Be3HgTe2S2 (Cmm2)

Be3HgTe2S2 was modelled from HgSe (F-43m) by replacing 75% of the Hg by Be in an ordered pattern, then replacing Se by Te, then replacing 50% of the Te by S in an ordered pattern.

Method
HSE06: hybrid DFT (our DFT code), gave the structure
r2SCAN: meta-GGA DFT (our DFT code), relaxed for itself
MACE-MPA-0: machine-learned potential, relaxed for itself

Computing times, on virtual CPUs of a shared AMD EPYC server
Method | k-points | One run
HSE06 (our DFT code) | 5×5×5 | 1.6 min on 2 CPUs
r2SCAN (our DFT code) | 5×5×5 | 55 s on 1 CPU
r2SCAN+rVV10 (our DFT code) | 5×5×5 | 30 s on 1 CPU
LMBJ (VASP) | 5×5×5 | not given
DD-r2SCANH (VASP) | 3×3×3 | not given
MACE-MPA-0 | n/a | under 1 s on 1 CPU
One run is the wall time to compute the 8-atom cell from scratch, at fixed geometry with those k-points, plus any analysis of its bands, orbitals and charges, which differs between methods. One run of DD-r2SCANH (VASP) leaves out the run for its permittivity.

Spin-orbit coupling is left out of the properties listed below, though the crystal holds Hg and Te. The formation energy's elemental references include the S8 molecule.

Structure
The crystal is orthorhombic (Cmm2). Its primitive cell in extended XYZ format, in Å:
8
Lattice="-5.5226 -0.0266 0 0 0 5.4835 0.0266 5.5226 0" pbc="T T T"
Te -1.256 4.031 4.242
Te -4.24 1.465 4.242
S -1.224 1.524 1.257
S -4.272 3.972 1.257
Be 0 0 0.178
Be 0.013 2.761 2.538
Be -2.748 2.748 0.178
Hg -2.761 -0.013 2.558

Properties
Property | HSE06 | r2SCAN | MACE-MPA-0
Band gap (eV) | 1.48 | 1.00 | n/a
Formation energy (eV/atom) | −0.535 | −0.531 | −0.416
Volume per atom (Å³) | 20.90 | 21.11 | 21.40
Bulk modulus (GPa) | 66 | 65 | 58
Harmonic-mean electron mass (m_e) | 0.195 | 0.179 | n/a

In HSE06 the gap is indirect. PBEsol in our DFT code disagrees on the band gap, giving 0.62 eV.

Stability
At 0 K, PBEsol in our DFT code finds no imaginary vibration at the zone centre. Its HSE06 energy of mixing from Be3HgTe4 and Be3HgS4 in the P-43m structure is +79 meV/atom.